Relaxed structures: Co3NiSi8

In Co3NiSi8, one Si atom in 32 (next to 2 Co and 2 Ni) was replaced by As or Bi. All runs used one cell of 48 atoms, in which the atoms and the lattice relaxed.

Co3NiSi8 (P4/mmm), relaxed in r2SCAN:
{"group": "P4/mmm", "cell": {"a": 3.762, "c": 10.661}, "sites": [["Co", "1c", 0.5, 0.5, 0], ["Co", "2g", 0, 0, 0.2515], ["Ni", "1d", 0.5, 0.5, 0.5], ["Si", "4i", 0, 0.5, 0.1243], ["Si", "4i", 0, 0.5, 0.3721]]}

Co3NiSi8 (P4/mmm), relaxed in PBEsol:
{"group": "P4/mmm", "cell": {"a": 3.762, "c": 10.652}, "sites": [["Co", "1c", 0.5, 0.5, 0], ["Co", "2g", 0, 0, 0.2514], ["Ni", "1d", 0.5, 0.5, 0.5], ["Si", "4i", 0, 0.5, 0.1243], ["Si", "4i", 0, 0.5, 0.3721]]}

Co3NiSi8 (P4/mmm), relaxed in HSE12:
{"group": "P4/mmm", "cell": {"a": 3.738, "c": 10.627}, "sites": [["Co", "1c", 0.5, 0.5, 0], ["Co", "2g", 0, 0, 0.2518], ["Ni", "1d", 0.5, 0.5, 0.5], ["Si", "4i", 0, 0.5, 0.1244], ["Si", "4i", 0, 0.5, 0.3719]]}

Co3NiSi8 (P4/mmm), relaxed in HSE06:
{"group": "P4/mmm", "cell": {"a": 3.749, "c": 10.644}, "sites": [["Co", "1c", 0.5, 0.5, 0], ["Co", "2g", 0, 0, 0.2517], ["Ni", "1d", 0.5, 0.5, 0.5], ["Si", "4i", 0, 0.5, 0.1243], ["Si", "4i", 0, 0.5, 0.3719]]}

As substituting for Si (next to 2 Co and 2 Ni) in Co3NiSi8 (P4/mmm), 1 in 32, relaxed in r2SCAN:
48
Lattice="0 7.5402 0 -7.5423 0 0 3.7712 3.7701 10.6751" pbc="T T T"
Co -5.662 5.655 0.004
Co -1.88 5.655 0.004
Si -3.771 1.885 1.313
Si 0 1.885 1.267
Si -5.66 3.768 1.32
Si -1.883 3.768 1.32
Si -3.771 5.655 1.317
Si 0 5.655 1.334
Si -5.66 7.542 1.32
Si -1.883 7.542 1.32
Co -3.771 3.771 2.669
Co 0 3.776 2.691
Co -3.771 7.539 2.669
Co 0 7.534 2.691
Si -3.771 1.885 3.956
As 0 1.885 3.993
Si -5.618 3.81 3.97
Si -1.925 3.81 3.97
Si -3.771 5.655 3.967
Si 0 5.655 3.984
Si -5.618 7.501 3.97
Si -1.925 7.501 3.97
Ni -1.889 5.655 5.349
Ni 1.889 5.655 5.349
Ni -5.635 9.425 5.346
Ni -1.907 9.425 5.346
Si -1.885 3.771 6.709
Si 1.885 3.771 6.709
Si -3.771 5.655 6.711
Si 0 5.655 6.707
Si -1.885 7.539 6.709
Si 1.885 7.539 6.709
Si -3.771 9.425 6.71
Si 0 9.425 6.762
Co -3.771 3.767 7.986
Co 0 3.772 7.993
Co -3.771 7.544 7.986
Co 0 7.538 7.993
Si -1.888 3.767 9.347
Si 1.888 3.767 9.347
Si -3.771 5.655 9.336
Si 0 5.655 9.347
Si -1.888 7.544 9.347
Si 1.888 7.544 9.347
Si -3.771 9.425 9.349
Si 0 9.425 9.363
Co -1.884 5.655 10.666
Co 1.884 5.655 10.666

As substituting for Si (next to 2 Co and 2 Ni) in Co3NiSi8 (P4/mmm), 1 in 32, relaxed in PBEsol:
48
Lattice="0 7.5398 0 -7.5409 0 0 3.7704 3.7699 10.6689" pbc="T T T"
Co -5.661 5.655 0.003
Co -1.879 5.655 0.003
Si -3.77 1.885 1.312
Si 0 1.885 1.27
Si -5.659 3.768 1.318
Si -1.882 3.768 1.318
Si -3.77 5.655 1.316
Si 0 5.655 1.332
Si -5.659 7.541 1.318
Si -1.882 7.541 1.318
Co -3.77 3.771 2.665
Co 0 3.778 2.686
Co -3.77 7.539 2.665
Co 0 7.532 2.686
Si -3.77 1.885 3.954
As 0 1.885 3.989
Si -5.618 3.808 3.968
Si -1.922 3.808 3.968
Si -3.77 5.655 3.965
Si 0 5.655 3.981
Si -5.618 7.502 3.968
Si -1.922 7.502 3.968
Ni -1.889 5.655 5.347
Ni 1.889 5.655 5.347
Ni -5.632 9.425 5.345
Ni -1.908 9.425 5.345
Si -1.885 3.77 6.704
Si 1.885 3.77 6.704
Si -3.77 5.655 6.706
Si 0 5.655 6.704
Si -1.885 7.539 6.704
Si 1.885 7.539 6.704
Si -3.77 9.425 6.707
Si 0 9.425 6.755
Co -3.77 3.767 7.983
Co 0 3.772 7.99
Co -3.77 7.543 7.983
Co 0 7.538 7.99
Si -1.887 3.767 9.342
Si 1.887 3.767 9.342
Si -3.77 5.655 9.331
Si 0 5.655 9.342
Si -1.887 7.543 9.342
Si 1.887 7.543 9.342
Si -3.77 9.425 9.344
Si 0 9.425 9.358
Co -1.884 5.655 10.659
Co 1.884 5.655 10.659

As substituting for Si (next to 2 Co and 2 Ni) in Co3NiSi8 (P4/mmm), 1 in 32, relaxed in HSE12:
48
Lattice="0 7.4892 0 -7.4913 0 0 3.7456 3.7446 10.6427" pbc="T T T"
Co -5.624 5.617 0.007
Co -1.867 5.617 0.007
Si -3.746 1.872 1.309
Si 0 1.872 1.267
Si -5.62 3.742 1.316
Si -1.871 3.742 1.316
Si -3.746 5.617 1.316
Si 0 5.617 1.334
Si -5.62 7.492 1.316
Si -1.871 7.492 1.316
Co -3.746 3.744 2.665
Co 0 3.745 2.69
Co -3.746 7.49 2.665
Co 0 7.489 2.69
Si -3.746 1.872 3.941
As 0 1.872 3.982
Si -5.581 3.782 3.955
Si -1.91 3.782 3.955
Si -3.746 5.617 3.95
Si 0 5.617 3.969
Si -5.581 7.452 3.955
Si -1.91 7.452 3.955
Ni -1.877 5.617 5.331
Ni 1.877 5.617 5.331
Ni -5.602 9.362 5.326
Ni -1.889 9.362 5.326
Si -1.873 3.747 6.69
Si 1.873 3.747 6.69
Si -3.746 5.617 6.693
Si 0 5.617 6.689
Si -1.873 7.487 6.69
Si 1.873 7.487 6.69
Si -3.746 9.362 6.688
Si 0 9.362 6.74
Co -3.746 3.74 7.957
Co 0 3.746 7.963
Co -3.746 7.494 7.957
Co 0 7.488 7.963
Si -1.875 3.74 9.318
Si 1.875 3.74 9.318
Si -3.746 5.617 9.308
Si 0 5.617 9.318
Si -1.875 7.494 9.318
Si 1.875 7.494 9.318
Si -3.746 9.362 9.321
Si 0 9.362 9.334
Co -1.871 5.617 10.634
Co 1.871 5.617 10.634

As substituting for Si (next to 2 Co and 2 Ni) in Co3NiSi8 (P4/mmm), 1 in 32, relaxed in HSE06:
48
Lattice="0 7.5105 0 -7.5126 0 0 3.7563 3.7552 10.6607" pbc="T T T"
Co -5.64 5.633 0.006
Co -1.872 5.633 0.006
Si -3.756 1.878 1.31
Si 0 1.878 1.269
Si -5.637 3.753 1.318
Si -1.876 3.753 1.318
Si -3.756 5.633 1.317
Si 0 5.633 1.335
Si -5.637 7.513 1.318
Si -1.876 7.513 1.318
Co -3.756 3.755 2.668
Co 0 3.758 2.693
Co -3.756 7.511 2.668
Co 0 7.508 2.693
Si -3.756 1.878 3.948
As 0 1.878 3.988
Si -5.597 3.793 3.962
Si -1.916 3.793 3.962
Si -3.756 5.633 3.958
Si 0 5.633 3.976
Si -5.597 7.473 3.962
Si -1.916 7.473 3.962
Ni -1.882 5.633 5.34
Ni 1.882 5.633 5.34
Ni -5.616 9.388 5.336
Ni -1.897 9.388 5.336
Si -1.878 3.757 6.702
Si 1.878 3.757 6.702
Si -3.756 5.633 6.704
Si 0 5.633 6.701
Si -1.878 7.509 6.702
Si 1.878 7.509 6.702
Si -3.756 9.388 6.701
Si 0 9.388 6.752
Co -3.756 3.751 7.972
Co 0 3.756 7.978
Co -3.756 7.515 7.972
Co 0 7.509 7.978
Si -1.88 3.751 9.334
Si 1.88 3.751 9.334
Si -3.756 5.633 9.324
Si 0 5.633 9.334
Si -1.88 7.515 9.334
Si 1.88 7.515 9.334
Si -3.756 9.388 9.338
Si 0 9.388 9.351
Co -1.877 5.633 10.651
Co 1.877 5.633 10.651

Bi substituting for Si (next to 2 Co and 2 Ni) in Co3NiSi8 (P4/mmm), 1 in 32, relaxed in r2SCAN:
48
Lattice="0 7.5828 0 -7.5829 0 0 3.7915 3.7914 10.7673" pbc="T T T"
Si 0 1.896 1.215
Si -3.791 1.896 1.319
Si -5.683 3.804 1.303
Si -1.9 3.804 1.303
Si -3.791 5.687 1.301
Si 0 5.687 1.262
Si -5.683 7.57 1.303
Si -1.9 7.57 1.303
Co 0 3.898 2.631
Co 0 7.476 2.631
Co -3.791 3.797 2.665
Co -3.791 7.577 2.665
Si -3.791 1.896 3.963
Si -5.607 3.88 3.99
Si -1.976 3.88 3.99
Si -3.791 5.687 3.986
Si 0 5.687 4.028
Si -5.607 7.494 3.99
Si -1.976 7.494 3.99
Bi 0 1.896 4.06
Ni -5.671 5.687 5.41
Ni -1.912 5.687 5.41
Ni -5.545 9.479 5.479
Ni -2.038 9.479 5.479
Si -1.915 3.804 6.795
Si 1.915 3.804 6.795
Si -3.791 5.687 6.8
Si 0 5.687 6.76
Si -1.915 7.571 6.795
Si 1.915 7.571 6.795
Si -3.791 9.479 6.879
Si 0 9.479 6.888
Co -3.791 3.807 8.102
Co 0 3.804 8.055
Co -3.791 7.567 8.102
Co 0 7.57 8.055
Si -1.885 3.798 9.431
Si 1.885 3.798 9.431
Si -3.791 5.687 9.434
Si 0 5.687 9.425
Si -1.885 7.576 9.431
Si 1.885 7.576 9.431
Si -3.791 9.479 9.44
Si 0 9.479 9.435
Co -1.884 9.479 10.737
Co 1.884 9.479 10.737
Co -1.882 5.687 10.761
Co 1.882 5.687 10.761

Bi substituting for Si (next to 2 Co and 2 Ni) in Co3NiSi8 (P4/mmm), 1 in 32, relaxed in PBEsol:
48
Lattice="0 7.5804 0 -7.5809 0 0 3.7904 3.7902 10.7634" pbc="T T T"
Si 0 1.895 1.22
Si -3.79 1.895 1.318
Si -5.682 3.803 1.303
Si -1.899 3.803 1.303
Si -3.79 5.685 1.301
Si 0 5.685 1.26
Si -5.682 7.568 1.303
Si -1.899 7.568 1.303
Co 0 3.899 2.627
Co 0 7.471 2.627
Co -3.79 3.795 2.66
Co -3.79 7.575 2.66
Si -3.79 1.895 3.961
Si -5.607 3.878 3.989
Si -1.974 3.878 3.989
Si -3.79 5.685 3.985
Si 0 5.685 4.028
Si -5.607 7.493 3.989
Si -1.974 7.493 3.989
Bi 0 1.895 4.06
Ni -5.669 5.685 5.41
Ni -1.911 5.685 5.41
Ni -5.54 9.476 5.479
Ni -2.041 9.476 5.479
Si -1.914 3.802 6.791
Si 1.914 3.802 6.791
Si -3.79 5.685 6.796
Si 0 5.685 6.756
Si -1.914 7.569 6.791
Si 1.914 7.569 6.791
Si -3.79 9.476 6.881
Si 0 9.476 6.882
Co -3.79 3.807 8.102
Co 0 3.804 8.052
Co -3.79 7.563 8.102
Co 0 7.567 8.052
Si -1.884 3.798 9.427
Si 1.884 3.798 9.427
Si -3.79 5.685 9.432
Si 0 5.685 9.422
Si -1.884 7.573 9.427
Si 1.884 7.573 9.427
Si -3.79 9.476 9.437
Si 0 9.476 9.431
Co -1.883 9.476 10.731
Co 1.883 9.476 10.731
Co -1.882 5.685 10.758
Co 1.882 5.685 10.758

Bi substituting for Si (next to 2 Co and 2 Ni) in Co3NiSi8 (P4/mmm), 1 in 32, relaxed in HSE12:
48
Lattice="0 7.5313 0 -7.5367 0 0 3.7684 3.7657 10.7196" pbc="T T T"
Si 0 1.883 1.212
Si -3.768 1.883 1.306
Si -5.65 3.777 1.298
Si -1.887 3.777 1.298
Si -3.768 5.648 1.294
Si 0 5.648 1.264
Si -5.65 7.52 1.298
Si -1.887 7.52 1.298
Co 0 3.867 2.63
Co 0 7.43 2.63
Co -3.768 3.768 2.652
Co -3.768 7.529 2.652
Si -3.768 1.883 3.939
Bi 0 1.883 4.046
Si -5.573 3.853 3.968
Si -1.964 3.853 3.968
Si -3.768 5.648 3.962
Si 0 5.648 4.012
Si -5.573 7.444 3.968
Si -1.964 7.444 3.968
Ni -5.634 5.648 5.386
Ni -1.902 5.648 5.386
Ni -5.514 9.414 5.449
Ni -2.023 9.414 5.449
Si 0 5.648 6.732
Si -1.903 3.779 6.769
Si 1.903 3.779 6.769
Si -3.768 5.648 6.776
Si -1.903 7.518 6.769
Si 1.903 7.518 6.769
Si -3.768 9.414 6.848
Si 0 9.414 6.856
Co 0 3.777 8.014
Co 0 7.52 8.014
Co -3.768 3.78 8.063
Co -3.768 7.517 8.063
Si -1.874 3.771 9.388
Si 1.874 3.771 9.388
Si -3.768 5.648 9.391
Si 0 5.648 9.384
Si -1.874 7.526 9.388
Si 1.874 7.526 9.388
Si -3.768 9.414 9.4
Si 0 9.414 9.397
Co -1.872 5.648 10.711
Co 1.872 5.648 10.711
Co -1.876 9.414 10.692
Co 1.876 9.414 10.692

Bi substituting for Si (next to 2 Co and 2 Ni) in Co3NiSi8 (P4/mmm), 1 in 32, relaxed in HSE06:
48
Lattice="0 7.5535 0 -7.5564 0 0 3.7782 3.7768 10.7415" pbc="T T T"
Si 0 1.888 1.214
Si -3.778 1.888 1.31
Si -5.665 3.788 1.3
Si -1.892 3.788 1.3
Si -3.778 5.665 1.297
Si 0 5.665 1.266
Si -5.665 7.542 1.3
Si -1.892 7.542 1.3
Co 0 3.88 2.633
Co 0 7.451 2.633
Co -3.778 3.78 2.656
Co -3.778 7.55 2.656
Si -3.778 1.888 3.947
Si -5.587 3.864 3.977
Si -1.969 3.864 3.977
Si -3.778 5.665 3.97
Si 0 5.665 4.019
Si -5.587 7.466 3.977
Si -1.969 7.466 3.977
Bi 0 1.888 4.054
Ni -5.649 5.665 5.397
Ni -1.907 5.665 5.397
Ni -5.525 9.442 5.462
Ni -2.031 9.442 5.462
Si 0 5.665 6.745
Si -1.909 3.789 6.782
Si 1.909 3.789 6.782
Si -3.778 5.665 6.789
Si -1.909 7.541 6.782
Si 1.909 7.541 6.782
Si -3.778 9.442 6.865
Si 0 9.442 6.87
Co 0 3.788 8.031
Co 0 7.542 8.031
Co -3.778 3.792 8.081
Co -3.778 7.539 8.081
Si -1.878 3.782 9.408
Si 1.878 3.782 9.408
Si -3.778 5.665 9.41
Si 0 5.665 9.402
Si -1.878 7.548 9.408
Si 1.878 7.548 9.408
Si -3.778 9.442 9.42
Si 0 9.442 9.416
Co -1.876 5.665 10.733
Co 1.876 5.665 10.733
Co -1.88 9.442 10.714
Co 1.88 9.442 10.714
